Relaxed structures: C4H3F2N

Hydrostatic pressure was applied to C4H3F2N. The atoms and the lattice relaxed at each pressure.

C4H3F2N (Pbca), relaxed in r2SCAN+D3(BJ) (our DFT code) (doubtful):
{"group": "Pbca", "cell": {"a": 5.461, "b": 10.944, "c": 13.327}, "sites": [["C", "8c", 0.0539, 0.6065, 0.6469], ["C", "8c", 0.1654, 0.717, 0.665], ["C", "8c", 0.1677, 0.1292, 0.9037], ["C", "8c", 0.1912, 0.2466, 0.4159], ["F", "8c", 0.1366, 0.0043, 0.1742], ["F", "8c", 0.1726, 0.5435, 0.9338], ["H", "8c", 0.049, 0.6058, 0.1267], ["H", "8c", 0.1626, 0.2388, 0.6999], ["H", "8c", 0.1671, 0.6928, 0.4504], ["N", "8c", 0.0124, 0.6959, 0.1266]]}

C4H3F2N (Pbca), relaxed in rVV10 (our DFT code):
{"group": "Pbca", "cell": {"a": 5.465, "b": 10.971, "c": 13.368}, "sites": [["C", "8c", 0.0552, 0.6068, 0.6471], ["C", "8c", 0.1671, 0.7176, 0.6654], ["C", "8c", 0.1673, 0.1293, 0.9035], ["C", "8c", 0.1919, 0.246, 0.4157], ["F", "8c", 0.1396, 0.0055, 0.1748], ["F", "8c", 0.1705, 0.5425, 0.934], ["H", "8c", 0.0495, 0.604, 0.1273], ["H", "8c", 0.1594, 0.2394, 0.7], ["H", "8c", 0.1651, 0.6922, 0.4501], ["N", "8c", 0.0129, 0.6948, 0.127]]}

C4H3F2N (Pbca), relaxed in vdW-DF3-opt1 (Quantum ESPRESSO):
{"group": "Pbca", "cell": {"a": 5.425, "b": 10.949, "c": 13.095}, "sites": [["C", "8c", 0.0562, 0.6075, 0.648], ["C", "8c", 0.1677, 0.13, 0.9035], ["C", "8c", 0.1693, 0.7184, 0.6662], ["C", "8c", 0.1918, 0.2452, 0.4162], ["F", "8c", 0.1403, 0.0045, 0.1765], ["F", "8c", 0.1688, 0.5434, 0.9337], ["H", "8c", 0.0516, 0.6024, 0.1271], ["H", "8c", 0.1539, 0.2404, 0.7014], ["H", "8c", 0.1628, 0.6909, 0.4516], ["N", "8c", 0.0143, 0.6943, 0.1269]]}

C4H3F2N (Pbca), relaxed in LDA (CP2K):
{"group": "Pbca", "cell": {"a": 5.283, "b": 10.808, "c": 12.857}, "sites": [["C", "8c", 0.0633, 0.6085, 0.6489], ["C", "8c", 0.1638, 0.1288, 0.9046], ["C", "8c", 0.1734, 0.7213, 0.6676], ["C", "8c", 0.1925, 0.246, 0.4182], ["F", "8c", 0.1526, 0.0027, 0.1785], ["F", "8c", 0.1753, 0.5402, 0.9366], ["H", "8c", 0.0488, 0.5994, 0.1265], ["H", "8c", 0.1478, 0.2445, 0.7046], ["H", "8c", 0.1582, 0.6933, 0.4559], ["N", "8c", 0.0138, 0.6925, 0.1265]]}

C4H3F2N (Pbca), at 1 GPa, relaxed in r2SCAN+D3(BJ) (our DFT code) (doubtful):
{"group": "Pbca", "cell": {"a": 5.388, "b": 10.808, "c": 12.866}, "sites": [["C", "8c", 0.052, 0.6048, 0.6473], ["C", "8c", 0.1693, 0.7157, 0.6651], ["C", "8c", 0.1741, 0.1294, 0.903], ["C", "8c", 0.1952, 0.2446, 0.4152], ["F", "8c", 0.133, 0.0082, 0.1751], ["F", "8c", 0.1592, 0.5441, 0.9321], ["H", "8c", 0.0541, 0.6042, 0.1273], ["H", "8c", 0.1535, 0.2367, 0.6991], ["H", "8c", 0.1606, 0.689, 0.449], ["N", "8c", 0.0146, 0.6951, 0.1271]]}

C4H3F2N (Pbca), at 1 GPa, relaxed in rVV10 (our DFT code):
{"group": "Pbca", "cell": {"a": 5.396, "b": 10.84, "c": 12.946}, "sites": [["C", "8c", 0.0517, 0.6058, 0.6473], ["C", "8c", 0.1703, 0.7168, 0.6653], ["C", "8c", 0.1751, 0.1309, 0.9028], ["C", "8c", 0.1961, 0.2428, 0.4148], ["F", "8c", 0.1328, 0.0087, 0.1757], ["F", "8c", 0.1553, 0.5448, 0.9322], ["H", "8c", 0.0553, 0.6017, 0.128], ["H", "8c", 0.1509, 0.2373, 0.6988], ["H", "8c", 0.1592, 0.6867, 0.4486], ["N", "8c", 0.0153, 0.6932, 0.1274]]}

C4H3F2N (Pbca), at 1 GPa, relaxed in vdW-DF3-opt1 (Quantum ESPRESSO):
{"group": "Pbca", "cell": {"a": 5.363, "b": 10.816, "c": 12.678}, "sites": [["C", "8c", 0.052, 0.6048, 0.6478], ["C", "8c", 0.1732, 0.7155, 0.6656], ["C", "8c", 0.1764, 0.1306, 0.9025], ["C", "8c", 0.1958, 0.2428, 0.4149], ["F", "8c", 0.1317, 0.0098, 0.1766], ["F", "8c", 0.1516, 0.5451, 0.9311], ["H", "8c", 0.0599, 0.6018, 0.128], ["H", "8c", 0.1441, 0.2356, 0.6992], ["H", "8c", 0.1573, 0.6857, 0.449], ["N", "8c", 0.018, 0.6942, 0.1273]]}

C4H3F2N (Pbca), at 1 GPa, relaxed in LDA (CP2K):
{"group": "Pbca", "cell": {"a": 5.228, "b": 10.707, "c": 12.529}, "sites": [["C", "8c", 0.0586, 0.6076, 0.649], ["C", "8c", 0.1729, 0.1305, 0.9034], ["C", "8c", 0.1757, 0.7202, 0.6672], ["C", "8c", 0.1976, 0.2429, 0.4168], ["F", "8c", 0.1443, 0.0058, 0.1788], ["F", "8c", 0.1583, 0.5428, 0.9337], ["H", "8c", 0.054, 0.5976, 0.1274], ["H", "8c", 0.14, 0.2419, 0.7027], ["H", "8c", 0.1515, 0.6881, 0.4537], ["N", "8c", 0.0156, 0.6913, 0.1269]]}

C4H3F2N (Pbca), at 2 GPa, relaxed in r2SCAN+D3(BJ) (our DFT code) (doubtful):
{"group": "Pbca", "cell": {"a": 5.345, "b": 10.705, "c": 12.528}, "sites": [["C", "8c", 0.0494, 0.6024, 0.6471], ["C", "8c", 0.1725, 0.7132, 0.6644], ["C", "8c", 0.18, 0.1295, 0.9022], ["C", "8c", 0.1977, 0.2432, 0.414], ["F", "8c", 0.1271, 0.0125, 0.1752], ["F", "8c", 0.1468, 0.545, 0.9297], ["H", "8c", 0.0605, 0.604, 0.1278], ["H", "8c", 0.1458, 0.2327, 0.697], ["H", "8c", 0.1569, 0.6854, 0.4468], ["N", "8c", 0.0176, 0.6954, 0.1274]]}

C4H3F2N (Pbca), at 2 GPa, relaxed in rVV10 (our DFT code):
{"group": "Pbca", "cell": {"a": 5.376, "b": 10.731, "c": 12.571}, "sites": [["C", "8c", 0.0465, 0.6015, 0.6463], ["C", "8c", 0.1723, 0.7119, 0.6639], ["C", "8c", 0.1834, 0.1302, 0.9018], ["C", "8c", 0.1994, 0.2419, 0.4128], ["F", "8c", 0.1228, 0.0155, 0.1741], ["F", "8c", 0.1391, 0.5458, 0.9288], ["H", "8c", 0.0628, 0.6033, 0.129], ["H", "8c", 0.1444, 0.2302, 0.6954], ["H", "8c", 0.1551, 0.6831, 0.4444], ["N", "8c", 0.0181, 0.6951, 0.128]]}

C4H3F2N (Pbca), at 2 GPa, relaxed in vdW-DF3-opt1 (Quantum ESPRESSO):
{"group": "Pbca", "cell": {"a": 5.326, "b": 10.727, "c": 12.352}, "sites": [["C", "8c", 0.0488, 0.6031, 0.6472], ["C", "8c", 0.1748, 0.7137, 0.6648], ["C", "8c", 0.1829, 0.1311, 0.9019], ["C", "8c", 0.1997, 0.2411, 0.4136], ["F", "8c", 0.126, 0.0134, 0.1756], ["F", "8c", 0.1391, 0.5465, 0.9287], ["H", "8c", 0.0638, 0.6012, 0.1289], ["H", "8c", 0.1383, 0.2325, 0.6969], ["H", "8c", 0.1519, 0.6821, 0.4463], ["N", "8c", 0.019, 0.6941, 0.1279]]}

C4H3F2N (Pbca), at 2 GPa, relaxed in LDA (CP2K):
{"group": "Pbca", "cell": {"a": 5.177, "b": 10.634, "c": 12.281}, "sites": [["C", "8c", 0.0568, 0.6073, 0.6493], ["C", "8c", 0.1783, 0.132, 0.9023], ["C", "8c", 0.179, 0.7199, 0.6668], ["C", "8c", 0.2005, 0.2405, 0.4158], ["F", "8c", 0.1405, 0.0073, 0.1797], ["F", "8c", 0.1471, 0.5449, 0.9311], ["H", "8c", 0.0589, 0.5961, 0.128], ["H", "8c", 0.1324, 0.2407, 0.7011], ["H", "8c", 0.1471, 0.6842, 0.452], ["N", "8c", 0.0181, 0.6902, 0.1271]]}

C4H3F2N (Pbca), at 3 GPa, relaxed in r2SCAN+D3(BJ) (our DFT code) (doubtful):
{"group": "Pbca", "cell": {"a": 5.327, "b": 10.613, "c": 12.24}, "sites": [["C", "8c", 0.0464, 0.5992, 0.6465], ["C", "8c", 0.1744, 0.7097, 0.6635], ["C", "8c", 0.1853, 0.1288, 0.9014], ["C", "8c", 0.1997, 0.2427, 0.4128], ["F", "8c", 0.121, 0.0175, 0.1746], ["F", "8c", 0.1357, 0.5454, 0.9268], ["H", "8c", 0.0659, 0.605, 0.1282], ["H", "8c", 0.1407, 0.2279, 0.6946], ["H", "8c", 0.154, 0.6831, 0.4439], ["N", "8c", 0.0198, 0.6967, 0.1277]]}

C4H3F2N (Pbca), at 3 GPa, relaxed in rVV10 (our DFT code):
{"group": "Pbca", "cell": {"a": 5.344, "b": 10.654, "c": 12.337}, "sites": [["C", "8c", 0.0452, 0.6008, 0.646], ["C", "8c", 0.174, 0.7113, 0.6637], ["C", "8c", 0.1865, 0.1309, 0.9017], ["C", "8c", 0.201, 0.2403, 0.4123], ["F", "8c", 0.1196, 0.0175, 0.1741], ["F", "8c", 0.1325, 0.5467, 0.9278], ["H", "8c", 0.0658, 0.6021, 0.1298], ["H", "8c", 0.1405, 0.229, 0.6947], ["H", "8c", 0.1525, 0.6802, 0.4433], ["N", "8c", 0.0194, 0.6944, 0.1284]]}

C4H3F2N (Pbca), at 3 GPa, relaxed in vdW-DF3-opt1 (Quantum ESPRESSO):
{"group": "Pbca", "cell": {"a": 5.289, "b": 10.652, "c": 12.14}, "sites": [["C", "8c", 0.0488, 0.6023, 0.6473], ["C", "8c", 0.1773, 0.7132, 0.6648], ["C", "8c", 0.1849, 0.1312, 0.9017], ["C", "8c", 0.2009, 0.2401, 0.4133], ["F", "8c", 0.1247, 0.0151, 0.1764], ["F", "8c", 0.1343, 0.5466, 0.9278], ["H", "8c", 0.0665, 0.6003, 0.1292], ["H", "8c", 0.1334, 0.2317, 0.6961], ["H", "8c", 0.1494, 0.6802, 0.4456], ["N", "8c", 0.0205, 0.6936, 0.128]]}

C4H3F2N (Pbca), at 3 GPa, relaxed in LDA (CP2K):
{"group": "Pbca", "cell": {"a": 5.162, "b": 10.55, "c": 12.059}, "sites": [["C", "8c", 0.0534, 0.6052, 0.649], ["C", "8c", 0.1804, 0.7175, 0.6664], ["C", "8c", 0.1829, 0.1321, 0.902], ["C", "8c", 0.2017, 0.2392, 0.4152], ["F", "8c", 0.1326, 0.0112, 0.1799], ["F", "8c", 0.1378, 0.5459, 0.9297], ["H", "8c", 0.0643, 0.5962, 0.1286], ["H", "8c", 0.1283, 0.2371, 0.6996], ["H", "8c", 0.1458, 0.681, 0.4505], ["N", "8c", 0.0204, 0.6906, 0.1273]]}
